Computed properties of ScCo2AlGa (Cmmm)

ScCo2AlGa was derived from YCo2Ga2 (I4/mmm) by replacing Y by Sc, then making a 1 + 1 superlattice of Ga and Al (110) planes (on the ordered crystal's own axes).

VASP relaxed the cell in r2SCAN, with PBE PAW potentials (Al, Sc_sv, Co, Ga_d), a 450 eV cutoff, Gaussian smearing of 0.1 eV. That geometry also served for the hybrid HSE06 (VASP). A copy was also relaxed with PBEsol (VASP) and the machine-learned potential PET-OMat-S.

Computing times, on virtual CPUs of a shared AMD EPYC server
Method | k-points | One run
r2SCAN (VASP) | 7×6×7 | not given
r2SCAN (GPAW) | 7×6×7 | 10 min on 8 CPUs
PBEsol (VASP) | 7×6×7 | not given
revTPSS (VASP) | 7×6×7 | not given
TASK (VASP) | 7×6×7 | not given
HSE06 (VASP) | 6×6×6 | not given
PET-OMat-S | n/a | under 1 s on 1 CPU
PBEsol+DMFT (w2dynamics) | 8×8×6 | not given
One run is the wall time to compute the 10-atom cell from scratch, at fixed geometry with those k-points, plus any analysis of its bands, orbitals and charges, which differs between methods. HSE06 (VASP) takes its exact exchange from every second k-point along each axis. DMFT's k-points and times are for primitive cells, which can have fewer atoms, and one run covers its bands and all the iterations of its loop.

The properties listed below are for a state with no moment on Co. HSE06 tends to make a metal's bands too wide and its moments too large, so a GGA is often nearer to measurement. The density of states is a broadened average over interpolated bands, and can be 20% or more from the value at the Fermi level itself.

The crystal is orthorhombic (Cmmm). Its primitive cell in extended XYZ format, in Å:
10
Lattice="-5.6186 0 0 0 0 -5.6188 2.8093 -4.7347 0" pbc="T T T"
Co -1.405 -2.367 -4.195
Co 1.405 -2.367 -1.423
Co 1.405 -2.367 -4.195
Co -1.405 -2.367 -1.423
Al -2.809 -1.283 0
Al 0 -3.451 0
Ga 0 -1.213 -2.809
Ga -2.809 -3.522 -2.809
Sc 0 0 0
Sc -2.809 0 -2.809

Formation energy (eV/atom): r2SCAN gives −0.257, PBEsol gives −0.316, PET-OMat-S gives −0.304
Volume per atom (Å³): r2SCAN gives 14.95, PBEsol gives 14.77, PET-OMat-S gives 15.35
Bulk modulus (GPa): PET-OMat-S gives 116
Density of states within 0.4 eV of E_F (states/eV per atom): r2SCAN gives 0.61, HSE06 gives 0.40, PBEsol gives 0.79

It has no band gap in r2SCAN, and the states at the Fermi level are mainly Co d and Sc d. It has none in HSE06 either. Dynamical mean-field theory (PBEsol+DMFT in w2dynamics; U = 7.3 eV and J = 0.88 eV on Co d) describes the paramagnet at 600 K. Such results depend on U and J. The paramagnet is a Fermi liquid. It has a mass enhancement of 1.2 and no large unscreened d moment.

At 0 K, PET-OMat-S finds a vibration that is very soft or unstable.